Relaxed structures: Cu3AsS2Se2

In Cu3AsS2Se2, a fraction x of the As atoms was replaced by P. Every composition used one cell of 16 atoms with 2 of these sites, and the atoms and the lattice relaxed.

Cu3AsS2Se2 (Fmm2), relaxed in SOGGA (VASP):
{"group": "Fmm2", "cell": {"a": 7.499, "b": 7.631, "c": 10.685}, "sites": [["As", "4a", 0, 0, 0.5084], ["Cu", "4a", 0, 0, 0.9973], ["Cu", "8b", 0.25, 0.25, 0.2738], ["S", "8d", 0.25, 0, 0.881], ["Se", "8c", 0, 0.2409, 0.1389]]}

Cu6AsPS4Se4 (Amm2), relaxed in PBEsol (Quantum ESPRESSO):
{"group": "Amm2", "cell": {"a": 7.463, "b": 7.605, "c": 10.594}, "sites": [["As", "2a", 0, 0, 0.491], ["Cu", "2a", 0, 0, 0.9998], ["Cu", "2b", 0.5, 0, 0.5042], ["Cu", "8f", 0.2542, 0.2489, 0.2259], ["P", "2b", 0.5, 0, 0.9938], ["S", "4c", 0.249, 0, 0.6193], ["S", "4c", 0.2664, 0, 0.1126], ["Se", "4d", 0, 0.2438, 0.8587], ["Se", "4e", 0.5, 0.245, 0.8701]]}

Cu6AsPS4Se4 (Amm2), relaxed in SOGGA (VASP):
{"group": "Amm2", "cell": {"a": 7.435, "b": 7.586, "c": 10.549}, "sites": [["As", "2a", 0, 0, 0.4909], ["Cu", "2a", 0, 0, 0.0005], ["Cu", "2b", 0.5, 0, 0.5048], ["Cu", "8f", 0.2546, 0.2486, 0.2256], ["P", "2b", 0.5, 0, 0.9937], ["S", "4c", 0.2474, 0, 0.6191], ["S", "4c", 0.2672, 0, 0.1123], ["Se", "4d", 0, 0.2441, 0.859], ["Se", "4e", 0.5, 0.2449, 0.8704]]}

Cu3PS2Se2 (Fmm2), relaxed in r2SCAN (VASP):
{"group": "Fmm2", "cell": {"a": 7.484, "b": 7.61, "c": 10.512}, "sites": [["Cu", "4a", 0, 0, 0.9988], ["Cu", "8b", 0.25, 0.25, 0.2739], ["P", "4a", 0, 0, 0.5061], ["S", "8d", 0.2292, 0, 0.3888], ["Se", "8c", 0, 0.2401, 0.6314]]}

Cu3PS2Se2 (Fmm2), relaxed in PBEsol (Quantum ESPRESSO):
{"group": "Fmm2", "cell": {"a": 7.402, "b": 7.555, "c": 10.46}, "sites": [["Cu", "4a", 0, 0, 0.9974], ["Cu", "8b", 0.25, 0.25, 0.2746], ["P", "4a", 0, 0, 0.507], ["S", "8d", 0.233, 0, 0.3873], ["Se", "8c", 0, 0.2436, 0.6324]]}

Cu3PS2Se2 (Fmm2), relaxed in SOGGA (VASP):
{"group": "Fmm2", "cell": {"a": 7.377, "b": 7.536, "c": 10.418}, "sites": [["Cu", "4a", 0, 0, 0.997], ["Cu", "8b", 0.25, 0.25, 0.2749], ["P", "4a", 0, 0, 0.507], ["S", "8d", 0.2324, 0, 0.3874], ["Se", "8c", 0, 0.2437, 0.6323]]}
